Relaxed structures: AlNbO4

The amount of Fe in AlNbO4 was varied, by putting it in place of one Al atom in cells of 48 and 24 atoms. In each cell the atoms and the lattice relaxed.

Fe substituting for Al in AlNbO4 (C2/m), 12.5% Fe, spin-polarized, relaxed in HSE06:
48
Lattice="1.9738 3.7708 -6.1742 1.9738 -3.7708 -6.1742 -12.1578 0 -0.0188" pbc="T T T"
O -6.6 0 -12.305
Nb 2.098 0 -10.734
O -4.356 0 -10.529
Fe -6.427 0 -10.414
O -8.322 0 -10.102
O 0.044 0 -10.139
O -4.07 -1.883 -8.406
O -0.212 -1.887 -8.39
O 1.98 0 -8.384
O -4.07 1.883 -8.406
O -0.212 1.887 -8.39
O -6.294 0 -8.324
Al -5.915 -1.882 -8.161
Al 0.148 0 -8.166
Al -5.915 1.882 -8.161
O -7.871 -1.88 -8.037
O -1.792 0 -8.004
O -7.871 1.88 -8.037
Nb -2.308 -1.886 -7.802
Nb -8.404 0 -7.813
Nb -2.308 1.886 -7.802
O -5.762 -1.902 -6.328
O 0.29 0 -6.327
O -5.762 1.902 -6.328
O -2.443 -1.887 -6.025
O -8.508 0 -6.033
O -2.443 1.887 -6.025
Nb -5.873 -1.883 -4.551
Nb 0.17 0 -4.553
Nb -5.873 1.883 -4.551
O -0.356 -1.88 -4.358
O -6.38 0 -4.367
O -0.356 1.88 -4.358
Al -2.292 -1.874 -4.182
Al -8.341 0 -4.196
Al -2.292 1.874 -4.182
O -7.957 -1.844 -3.954
O -10.205 0 -3.983
O -1.929 0 -3.969
O -7.957 1.844 -3.954
O -4.118 -1.87 -3.935
O -4.118 1.87 -3.935
O 0.017 0 -2.279
O -8.264 0 -2.225
Al -1.821 0 -1.999
O -3.764 0 -1.823
Nb -10.363 0 -1.724
O -1.665 0 -0.159

Fe substituting for Al in AlNbO4 (C2/m), 12.5% Fe, spin-polarized, relaxed in PBEsol:
48
Lattice="1.9825 3.7767 -6.1828 1.9825 -3.7767 -6.1828 -12.1952 0 -0.0136" pbc="T T T"
O -6.62 0 -12.309
Nb 2.11 0 -10.738
O -4.368 0 -10.523
Fe -6.453 0 -10.446
O 0.04 0 -10.156
O -8.331 0 -10.106
O -4.082 -1.884 -8.417
O -0.199 -1.889 -8.4
O 1.992 0 -8.409
O -4.082 1.884 -8.417
O -0.199 1.889 -8.4
O -6.306 0 -8.315
Al -5.931 -1.878 -8.17
Al 0.154 0 -8.18
Al -5.931 1.878 -8.17
O -7.891 -1.886 -8.048
O -1.789 0 -8.022
O -7.891 1.886 -8.048
Nb -2.308 -1.889 -7.821
Nb -8.418 0 -7.827
Nb -2.308 1.889 -7.821
O -5.782 -1.912 -6.335
O 0.296 0 -6.341
O -5.782 1.912 -6.335
O -2.446 -1.889 -6.03
O -8.534 0 -6.035
O -2.446 1.889 -6.03
Nb 0.17 0 -4.553
Nb -5.897 -1.889 -4.543
Nb -5.897 1.889 -4.543
O -0.356 -1.883 -4.358
O -6.407 0 -4.365
O -0.356 1.883 -4.358
Al -2.298 -1.878 -4.188
Al -8.365 0 -4.197
Al -2.298 1.878 -4.188
O -7.988 -1.854 -3.954
O -10.232 0 -3.981
O -1.938 0 -3.977
O -7.988 1.854 -3.954
O -4.128 -1.87 -3.932
O -4.128 1.87 -3.932
O 0.019 0 -2.284
O -8.282 0 -2.226
Al -1.825 0 -2
O -3.77 0 -1.829
Nb -10.388 0 -1.733
O -1.666 0 -0.16

Fe substituting for Al in AlNbO4 (C2/m), 12.5% Fe, spin-polarized, relaxed in r2SCAN:
48
Lattice="1.9831 3.7768 -6.1976 1.9831 -3.7768 -6.1976 -12.1831 0 -0.0086" pbc="T T T"
O -6.607 0 -12.332
Nb 2.113 0 -10.778
O -4.357 0 -10.555
Fe -6.436 0 -10.447
O 0.044 0 -10.175
O -8.325 0 -10.129
O -4.077 -1.886 -8.432
O -0.195 -1.889 -8.422
O 1.987 0 -8.418
O -4.077 1.886 -8.432
O -0.195 1.889 -8.422
O -6.291 0 -8.342
Al -5.921 -1.883 -8.188
Al 0.155 0 -8.2
Al -5.921 1.883 -8.188
O -7.877 -1.884 -8.062
O -7.877 1.884 -8.062
O -1.785 0 -8.036
Nb -2.308 -1.889 -7.824
Nb -8.415 0 -7.829
Nb -2.308 1.889 -7.824
O -5.77 -1.907 -6.356
O 0.296 0 -6.361
O -5.77 1.907 -6.356
O -2.443 -1.89 -6.034
O -8.52 0 -6.037
O -2.443 1.89 -6.034
Nb -5.882 -1.887 -4.566
Nb 0.176 0 -4.574
Nb -5.882 1.887 -4.566
O -0.357 -1.882 -4.37
O -6.396 0 -4.374
O -0.357 1.882 -4.37
Al -2.293 -1.877 -4.192
Al -8.355 0 -4.2
Al -2.293 1.877 -4.192
O -7.979 -1.847 -3.958
O -10.217 0 -3.988
O -1.938 0 -3.981
O -7.979 1.847 -3.958
O -4.118 -1.871 -3.944
O -4.118 1.871 -3.944
O 0.015 0 -2.288
O -8.271 0 -2.227
Al -1.823 0 -2.009
O -3.765 0 -1.829
Nb -10.384 0 -1.719
O -1.666 0 -0.17

Fe substituting for Al in AlNbO4 (C2/m), 12.5% Fe, spin-polarized, relaxed in r2SCAN+rVV10:
48
Lattice="1.9804 3.7696 -6.1868 1.9804 -3.7696 -6.1868 -12.1578 0 -0.0058" pbc="T T T"
O -6.594 0 -12.305
Nb 2.111 0 -10.758
O -4.346 0 -10.529
Fe -6.42 0 -10.426
O 0.042 0 -10.159
O -8.303 0 -10.104
O -4.068 -1.882 -8.419
O -0.19 -1.886 -8.403
O 1.983 0 -8.409
O -4.068 1.882 -8.419
O -0.19 1.886 -8.403
O -6.272 0 -8.322
Al -5.906 -1.88 -8.173
Al 0.157 0 -8.186
Al -5.906 1.88 -8.173
O -7.859 -1.88 -8.049
O -1.78 0 -8.025
O -7.859 1.88 -8.049
Nb -2.301 -1.886 -7.81
Nb -8.396 0 -7.814
Nb -2.301 1.886 -7.81
O 0.298 0 -6.353
O -5.756 -1.907 -6.345
O -5.756 1.907 -6.345
O -2.438 -1.886 -6.02
O -8.503 0 -6.022
O -2.438 1.886 -6.02
Nb -5.869 -1.883 -4.555
Nb 0.177 0 -4.566
Nb -5.869 1.883 -4.555
O -0.354 -1.879 -4.358
O -6.381 0 -4.362
O -0.354 1.879 -4.358
Al -2.288 -1.873 -4.183
Al -8.338 0 -4.19
Al -2.288 1.873 -4.183
O -7.965 -1.844 -3.952
O -10.193 0 -3.977
O -1.936 0 -3.976
O -7.965 1.844 -3.952
O -4.108 -1.867 -3.932
O -4.108 1.867 -3.932
O 0.014 0 -2.287
O -8.25 0 -2.219
Al -1.817 0 -2.005
O -3.757 0 -1.828
Nb -10.361 0 -1.714
O -1.659 0 -0.171

Fe substituting for Al in AlNbO4 (C2/m), 25% Fe, spin-polarized, relaxed in HSE06:
24
Lattice="-6.102 1.8899 -0.0109 1.98 3.7803 -6.2012 1.9795 -3.7806 -6.2016" pbc="T T T"
Nb 2.128 -0.002 -10.777
Fe -0.358 1.9 -10.448
O 0.089 -0.041 -10.159
O -2.243 1.867 -10.126
O 1.996 0.004 -8.403
O -0.221 1.891 -8.353
Al 0.155 0.003 -8.18
O -1.801 3.774 -8.066
O -1.799 0.004 -8.048
Nb -2.333 1.89 -7.829
O 0.309 3.796 -6.353
O 0.296 -0.016 -6.343
O -2.5 -1.902 -6.146
O -2.438 1.898 -6.048
Nb 0.196 0.004 -4.567
O -0.27 -1.884 -4.375
O -0.322 1.884 -4.385
Al -2.277 1.886 -4.202
O -1.899 0.041 -3.968
O -4.129 1.906 -3.981
O 0.027 -0.003 -2.276
O -2.197 1.888 -2.227
Al -1.822 -0.003 -1.991
Nb -4.298 1.889 -1.714

Fe substituting for Al in AlNbO4 (C2/m), 25% Fe, spin-polarized, relaxed in PBEsol:
24
Lattice="-6.1177 1.8922 -0.0098 1.9865 3.7858 -6.207 1.9856 -3.7859 -6.2073" pbc="T T T"
Nb 2.13 0.002 -10.772
Fe -0.37 1.905 -10.481
O 0.084 -0.035 -10.166
O -2.235 1.863 -10.128
O 2.004 0.004 -8.424
O -0.214 1.894 -8.345
Al 0.159 0.011 -8.192
O -1.799 0.001 -8.057
O -1.803 3.782 -8.078
Nb -2.328 1.892 -7.845
O 0.299 -0.021 -6.354
O 0.309 3.806 -6.358
O -2.506 -1.907 -6.143
O -2.445 1.9 -6.05
Nb 0.19 0.001 -4.564
O -0.267 -1.886 -4.361
O -0.329 1.887 -4.385
Al -2.283 1.89 -4.206
O -1.908 0.035 -3.97
O -4.138 1.912 -3.979
O 0.026 -0.001 -2.278
O -2.194 1.89 -2.231
Al -1.826 -0.011 -1.992
Nb -4.302 1.892 -1.729

Fe substituting for Al in AlNbO4 (C2/m), 25% Fe, spin-polarized, relaxed in r2SCAN:
24
Lattice="-6.1137 1.893 -0.0063 1.9885 3.7868 -6.2241 1.9879 -3.7872 -6.2246" pbc="T T T"
Nb 2.139 -0.001 -10.82
Fe -0.356 1.905 -10.487
O 0.089 -0.041 -10.191
O -2.234 1.866 -10.157
O 2.002 0.003 -8.435
O -0.205 1.894 -8.377
Al 0.162 0.006 -8.214
O -1.792 0.003 -8.077
O -1.795 3.781 -8.097
Nb -2.331 1.893 -7.851
O 0.301 -0.016 -6.377
O 0.314 3.803 -6.386
O -2.502 -1.907 -6.155
O -2.438 1.902 -6.056
Nb 0.201 0.004 -4.588
O -0.266 -1.886 -4.383
O -0.325 1.887 -4.396
Al -2.279 1.889 -4.211
O -1.908 0.041 -3.978
O -4.129 1.912 -3.991
O 0.023 -0.002 -2.283
O -2.19 1.891 -2.234
Al -1.824 -0.006 -2.001
Nb -4.305 1.892 -1.716

Fe substituting for Al in AlNbO4 (C2/m), 25% Fe, spin-polarized, relaxed in r2SCAN+rVV10:
24
Lattice="-6.1004 1.8895 -0.005 1.9856 3.7798 -6.2123 1.9849 -3.7802 -6.2127" pbc="T T T"
Nb 2.137 -0.001 -10.797
Fe -0.352 1.901 -10.465
O 0.087 -0.041 -10.173
O -2.224 1.86 -10.132
O 1.998 0.004 -8.425
O -0.199 1.891 -8.357
Al 0.163 0.005 -8.199
O -1.788 0.003 -8.064
O -1.789 3.774 -8.085
Nb -2.324 1.89 -7.836
O 0.303 -0.02 -6.367
O 0.317 3.799 -6.375
O -2.498 -1.905 -6.139
O -2.432 1.899 -6.042
Nb 0.2 0.003 -4.578
O -0.264 -1.883 -4.368
O -0.322 1.884 -4.385
Al -2.273 1.886 -4.203
O -1.907 0.041 -3.973
O -4.117 1.909 -3.979
O 0.022 -0.002 -2.282
O -2.182 1.888 -2.228
Al -1.819 -0.005 -1.997
Nb -4.295 1.888 -1.712
